Relaxed structures: SbGa3Se4Te2

A uniaxial stress strained SbGa3Se4Te2 along [100]. Positive strain is tensile. Indices refer to the conventional cell of the ordered crystal (Cm). The atoms and the rest of the lattice relaxed, so that the only stress is the imposed one.

SbGa3Se4Te2 (Cm), -0.8% uniaxial strain along [100], relaxed in r2SCAN (VASP):
{"group": "Cm", "cell": {"a": 13.369, "b": 3.989, "c": 12.958, "beta": 120.43}, "sites": [["Ga", "2a", 0.1389, 0, 0.6], ["Ga", "2a", 0.1743, 0, 0.0727], ["Ga", "2a", 0.3482, 0.5, 0.9437], ["Sb", "2a", 0.3035, 0.5, 0.3777], ["Se", "2a", 0.0291, 0, 0.1269], ["Se", "2a", 0.1561, 0.5, 0.5032], ["Se", "2a", 0.1678, 0.5, 0.9516], ["Se", "2a", 0.4594, 0.5, 0.5969], ["Te", "2a", 0.3392, 0, 0.8083], ["Te", "2a", 0.3836, 0, 0.2692]]}

SbGa3Se4Te2 (Cm), -0.8% uniaxial strain along [100], relaxed in PBEsol (VASP):
{"group": "Cm", "cell": {"a": 13.109, "b": 3.959, "c": 12.543, "beta": 120.1}, "sites": [["Ga", "2a", 0.1511, 0, 0.0525], ["Ga", "2a", 0.3257, 0.5, 0.9272], ["Ga", "2a", 0.3621, 0.5, 0.3979], ["Sb", "2a", 0.1993, 0, 0.628], ["Se", "2a", 0.0441, 0, 0.3996], ["Se", "2a", 0.3404, 0, 0.0575], ["Se", "2a", 0.3456, 0, 0.5014], ["Se", "2a", 0.4685, 0.5, 0.8618], ["Te", "2a", 0.1091, 0.5, 0.7333], ["Te", "2a", 0.1542, 0.5, 0.1909]]}

SbGa3Se4Te2 (Cm), +0.8% uniaxial strain along [100], relaxed in r2SCAN (VASP):
{"group": "Cm", "cell": {"a": 13.586, "b": 3.983, "c": 12.961, "beta": 121.02}, "sites": [["Ga", "2a", 0.1384, 0, 0.5986], ["Ga", "2a", 0.1724, 0, 0.0714], ["Ga", "2a", 0.3482, 0.5, 0.9449], ["Sb", "2a", 0.3047, 0.5, 0.3791], ["Se", "2a", 0.0307, 0, 0.1271], ["Se", "2a", 0.1555, 0.5, 0.5017], ["Se", "2a", 0.1687, 0.5, 0.9511], ["Se", "2a", 0.4627, 0.5, 0.5985], ["Te", "2a", 0.3377, 0, 0.8086], ["Te", "2a", 0.381, 0, 0.2689]]}

SbGa3Se4Te2 (Cm), +0.8% uniaxial strain along [100], relaxed in PBEsol (VASP):
{"group": "Cm", "cell": {"a": 13.321, "b": 3.953, "c": 12.543, "beta": 120.82}, "sites": [["Ga", "2a", 0.152, 0, 0.0508], ["Ga", "2a", 0.3284, 0.5, 0.9287], ["Ga", "2a", 0.3617, 0.5, 0.3997], ["Sb", "2a", 0.1979, 0, 0.6266], ["Se", "2a", 0.0394, 0, 0.3978], ["Se", "2a", 0.3406, 0, 0.0585], ["Se", "2a", 0.3456, 0, 0.5035], ["Se", "2a", 0.467, 0.5, 0.8609], ["Te", "2a", 0.1119, 0.5, 0.734], ["Te", "2a", 0.1555, 0.5, 0.1896]]}

SbGa3Se4Te2 (Cm), +1.6% uniaxial strain along [100], relaxed in r2SCAN (VASP):
{"group": "Cm", "cell": {"a": 13.692, "b": 3.981, "c": 12.983, "beta": 121.4}, "sites": [["Ga", "2a", 0.1386, 0, 0.5977], ["Ga", "2a", 0.1712, 0, 0.0706], ["Ga", "2a", 0.3475, 0.5, 0.9457], ["Sb", "2a", 0.3055, 0.5, 0.3796], ["Se", "2a", 0.0314, 0, 0.1273], ["Se", "2a", 0.1558, 0.5, 0.5011], ["Se", "2a", 0.1686, 0.5, 0.9509], ["Se", "2a", 0.4648, 0.5, 0.599], ["Te", "2a", 0.3368, 0, 0.8094], ["Te", "2a", 0.3797, 0, 0.2688]]}

SbGa3Se4Te2 (Cm), +1.6% uniaxial strain along [100], relaxed in PBEsol (VASP):
{"group": "Cm", "cell": {"a": 13.425, "b": 3.95, "c": 12.543, "beta": 121.15}, "sites": [["Ga", "2a", 0.1383, 0, 0.5996], ["Ga", "2a", 0.1704, 0, 0.0706], ["Ga", "2a", 0.3478, 0.5, 0.95], ["Sb", "2a", 0.3028, 0.5, 0.3742], ["Se", "2a", 0.0339, 0, 0.1394], ["Se", "2a", 0.1541, 0.5, 0.4955], ["Se", "2a", 0.1595, 0.5, 0.941], ["Se", "2a", 0.4627, 0.5, 0.6032], ["Te", "2a", 0.3439, 0, 0.8109], ["Te", "2a", 0.3867, 0, 0.2657]]}

SbGa3Se4Te2 (Cm), +1.6% uniaxial strain along [100], other dimensions held, relaxed in r2SCAN (VASP):
{"group": "Cm", "cell": {"a": 13.693, "b": 3.986, "c": 13.014, "beta": 121.16}, "sites": [["Ga", "2a", 0.1517, 0, 0.055], ["Ga", "2a", 0.3279, 0.5, 0.9288], ["Ga", "2a", 0.362, 0.5, 0.4021], ["Sb", "2a", 0.1945, 0, 0.6199], ["Se", "2a", 0.0362, 0, 0.4017], ["Se", "2a", 0.3297, 0, 0.0476], ["Se", "2a", 0.3447, 0, 0.4984], ["Se", "2a", 0.4691, 0.5, 0.8741], ["Te", "2a", 0.1205, 0.5, 0.7309], ["Te", "2a", 0.1638, 0.5, 0.1916]]}

SbGa3Se4Te2 (Cm), +1.6% uniaxial strain along [100], other dimensions held, relaxed in PBEsol (VASP):
{"group": "Cm", "cell": {"a": 13.426, "b": 3.956, "c": 12.595, "beta": 120.86}, "sites": [["Ga", "2a", 0.1383, 0, 0.5995], ["Ga", "2a", 0.1714, 0, 0.0716], ["Ga", "2a", 0.3481, 0.5, 0.949], ["Sb", "2a", 0.3032, 0.5, 0.3752], ["Se", "2a", 0.0327, 0, 0.1374], ["Se", "2a", 0.1538, 0.5, 0.4957], ["Se", "2a", 0.1612, 0.5, 0.9431], ["Se", "2a", 0.4621, 0.5, 0.6023], ["Te", "2a", 0.343, 0, 0.8099], ["Te", "2a", 0.3864, 0, 0.2663]]}
